Relaxed structures: ZrTi2NbN4

In ZrTi2NbN4, every Zr atom was replaced by Mo or Hf. Each began in the structure of ZrTi2NbN4, and the atoms and the lattice relaxed within its symmetry.

ZrTi2NbN4 (P2/m), relaxed in PBEsol (VASP):
{"group": "P2/m", "cell": {"a": 5.302, "b": 3.061, "c": 5.339, "beta": 109.26}, "sites": [["N", "2m", 0.2586, 0, 0.7675], ["N", "2n", 0.248, 0.5, 0.2344], ["Nb", "1g", 0.5, 0, 0.5], ["Ti", "1a", 0, 0, 0], ["Ti", "1e", 0.5, 0.5, 0], ["Zr", "1f", 0, 0.5, 0.5]]}

ZrTi2NbN4 (P2/m), relaxed in rev-vdW-DF2 (CP2K):
{"group": "P2/m", "cell": {"a": 5.346, "b": 3.089, "c": 5.393, "beta": 109.3}, "sites": [["N", "2m", 0.2582, 0, 0.7689], ["N", "2n", 0.2467, 0.5, 0.2324], ["Nb", "1g", 0.5, 0, 0.5], ["Ti", "1a", 0, 0, 0], ["Ti", "1e", 0.5, 0.5, 0], ["Zr", "1f", 0, 0.5, 0.5]]}

MoTi2NbN4 (P2/m), unstable to distortion according to a learned potential, relaxed in rev-vdW-DF2 (CP2K):
{"group": "P2/m", "cell": {"a": 5.225, "b": 3.032, "c": 5.346, "beta": 109.15}, "sites": [["Mo", "1f", 0, 0.5, 0.5], ["N", "2m", 0.2554, 0, 0.7666], ["N", "2n", 0.2447, 0.5, 0.2327], ["Nb", "1g", 0.5, 0, 0.5], ["Ti", "1a", 0, 0, 0], ["Ti", "1e", 0.5, 0.5, 0]]}

HfTi2NbN4 (P2/m), relaxed in PBEsol (VASP):
{"group": "P2/m", "cell": {"a": 5.297, "b": 3.055, "c": 5.308, "beta": 109.35}, "sites": [["Hf", "1f", 0, 0.5, 0.5], ["N", "2m", 0.2529, 0, 0.762], ["N", "2n", 0.2451, 0.5, 0.237], ["Nb", "1g", 0.5, 0, 0.5], ["Ti", "1a", 0, 0, 0], ["Ti", "1e", 0.5, 0.5, 0]]}

HfTi2NbN4 (P2/m), relaxed in rev-vdW-DF2 (CP2K):
{"group": "P2/m", "cell": {"a": 5.34, "b": 3.081, "c": 5.347, "beta": 109.41}, "sites": [["Hf", "1f", 0, 0.5, 0.5], ["N", "2m", 0.25, 0, 0.7608], ["N", "2n", 0.2425, 0.5, 0.2362], ["Nb", "1g", 0.5, 0, 0.5], ["Ti", "1a", 0, 0, 0], ["Ti", "1e", 0.5, 0.5, 0]]}

MoTi2NbN4 (P2/m), held on the lattice of ZrTi2NbN4, relaxed in PBEsol (VASP):
{"group": "P2/m", "cell": {"a": 5.302, "b": 3.061, "c": 5.34, "beta": 109.26}, "sites": [["Mo", "1f", 0, 0.5, 0.5], ["N", "2m", 0.2553, 0, 0.7636], ["N", "2n", 0.2462, 0.5, 0.236], ["Nb", "1g", 0.5, 0, 0.5], ["Ti", "1a", 0, 0, 0], ["Ti", "1e", 0.5, 0.5, 0]]}

MoTi2NbN4 (P2/m), held on the lattice of ZrTi2NbN4, relaxed in rev-vdW-DF2 (CP2K):
{"group": "P2/m", "cell": {"a": 5.347, "b": 3.089, "c": 5.392, "beta": 109.3}, "sites": [["Mo", "1f", 0, 0.5, 0.5], ["N", "2m", 0.2555, 0, 0.7656], ["N", "2n", 0.2453, 0.5, 0.2338], ["Nb", "1g", 0.5, 0, 0.5], ["Ti", "1a", 0, 0, 0], ["Ti", "1e", 0.5, 0.5, 0]]}
